Relaxed structures: WMoS2Te2

In WMoS2Te2, every W atom was replaced by V or Ta. Each began in the structure of WMoS2Te2, and the atoms and the lattice relaxed within its symmetry.

WMoS2Te2 (R3m), relaxed in rev-vdW-DF2 (VASP):
{"group": "R3m", "cell": {"a": 3.352, "c": 39.872}, "sites": [["Mo", "3a", 0, 0, 0.4906], ["S", "3a", 0, 0, 0.1203], ["S", "3a", 0, 0, 0.714], ["Te", "3a", 0, 0, 0.2052], ["Te", "3a", 0, 0, 0.6287], ["W", "3a", 0, 0, 0.01]]}

VMoS2Te2 (R3m), spin-polarized, relaxed in rev-vdW-DF2 (VASP):
{"group": "R3m", "cell": {"a": 3.362, "c": 39.203}, "sites": [["Mo", "3a", 0, 0, 0.4901], ["S", "3a", 0, 0, 0.1194], ["S", "3a", 0, 0, 0.7119], ["Te", "3a", 0, 0, 0.2056], ["Te", "3a", 0, 0, 0.6301], ["V", "3a", 0, 0, 0.0116]]}

TaMoS2Te2 (R3m), relaxed in rev-vdW-DF2 (VASP):
{"group": "R3m", "cell": {"a": 3.427, "c": 39.518}, "sites": [["Mo", "3a", 0, 0, 0.5092], ["S", "3a", 0, 0, 0.2858], ["S", "3a", 0, 0, 0.8791], ["Ta", "3a", 0, 0, 0.9896], ["Te", "3a", 0, 0, 0.3728], ["Te", "3a", 0, 0, 0.7948]]}

VMoS2Te2 (R3m), held on the lattice of WMoS2Te2, spin-polarized, relaxed in r2SCAN+D3(BJ) (VASP):
{"group": "R3m", "cell": {"a": 3.349, "c": 39.93}, "sites": [["Mo", "3a", 0, 0, 0.4901], ["S", "3a", 0, 0, 0.1202], ["S", "3a", 0, 0, 0.7115], ["Te", "3a", 0, 0, 0.2042], ["Te", "3a", 0, 0, 0.6312], ["V", "3a", 0, 0, 0.0115]]}

VMoS2Te2 (R3m), held on the lattice of WMoS2Te2, spin-polarized, relaxed in rev-vdW-DF2 (VASP):
{"group": "R3m", "cell": {"a": 3.352, "c": 39.864}, "sites": [["Mo", "3a", 0, 0, 0.49], ["S", "3a", 0, 0, 0.1198], ["S", "3a", 0, 0, 0.7116], ["Te", "3a", 0, 0, 0.2048], ["Te", "3a", 0, 0, 0.6308], ["V", "3a", 0, 0, 0.0117]]}
